Monoclinic C18H10I2O2S2 from first principles

C18H10I2O2S2 was built from C18H10Cl2O2S2 (P21/c) by replacing Cl by I.

Structure relaxed by r2SCAN+D3(BJ) in our DFT code. Relaxed separately: the hybrid HSE06+D3(BJ) (our DFT code).

Computing times, on virtual CPUs of a shared AMD EPYC server
Method | k-points | One run
r2SCAN+D3(BJ) (our DFT code) | 4×1×2 | 1.7 min on 2 CPUs
r2SCAN+D3(BJ) (VASP) | 4×1×2 | not given
TM (VASP) | 4×1×2 | not given
r2SCAN+D3(BJ)-ATM (our DFT code) | 4×1×2 | 58 s on 2 CPUs
M05-2X (VASP) | 3×1×1 | not given
HSE06+D3(BJ) (our DFT code) | 3×1×2 | 1.8 min on 4 CPUs
One run is the wall time to compute the 68-atom cell from scratch, at fixed geometry with those k-points, plus any analysis of its bands, orbitals and charges, which differs between methods. Semilocal runs correct the energies, forces and stresses of HSE06+D3(BJ) (our DFT code) for a coarse k-mesh, and a single run's time leaves them out.

Spin-orbit coupling is left out of the properties listed below, though the crystal holds I. The formation energy's elemental references include diamond-cubic C, the I2 molecule and the S8 molecule. HSE06+D3(BJ) (our DFT code): In tests on layered crystals, this functional made a layer's own lattice about 1% too small, and put the layers about 3% too close. The HSE06+D3(BJ) k-mesh is coarse, which can put its gap about 0.05 eV off.

data_C18H10I2O2S2
_symmetry_space_group_name_H-M 'P21/c'
_symmetry_Int_Tables_number 14
_cell_length_a 5.145
_cell_length_b 16.281
_cell_length_c 10.527
_cell_angle_alpha 90
_cell_angle_beta 100.14
_cell_angle_gamma 90
loop_
_atom_site_label
_atom_site_fract_x
_atom_site_fract_y
_atom_site_fract_z
H1 0.3863 0.0149 0.3208
H2 0.5457 0.2517 0.1507
H3 0.2796 0.1772 0.2658
H4 0 0.2316 0.2984
H5 0.2676 0.2155 0.4232
C1 0.3701 0.4559 0.2995
C2 0.5379 0.4578 0.2102
C3 0.3328 0.3069 0.2863
C4 0.4987 0.3085 0.1952
C5 0.2707 0.382 0.3395
C6 0.0749 0.485 0.4583
C7 0.5971 0.3829 0.1583
C8 0.2151 0.2279 0.3201
C9 0.1005 0.3953 0.4348
O1 0.0103 0.8441 0.0082
S1 0.7449 0.0448 0.132
I1 0.8268 0.3823 0.0134

Property | Method and value
Band gap (eV) | r2SCAN+D3(BJ) gives 1.32, HSE06+D3(BJ) gives 1.93
Formation energy (eV/atom) | r2SCAN+D3(BJ) gives −0.106, HSE06+D3(BJ) gives −0.071
Volume per atom (Å³) | r2SCAN+D3(BJ) gives 12.76, HSE06+D3(BJ) gives 12.69
Harmonic-mean electron mass (m_e) | r2SCAN+D3(BJ) gives 1.486, HSE06+D3(BJ) gives 1.420

In r2SCAN+D3(BJ) the gap is nearly direct; the valence edge is mainly S p and C p; the conduction edge is mainly C p and O p. M05-2X typically makes a semiconductor's gap 2.1 eV too wide. The hybrid M05-2X in the program VASP disagrees on the band gap, giving 4.29 eV. The machine-learned potential MACE-MPA-0+D3(BJ) has no result, as it relaxes the crystal to another structure.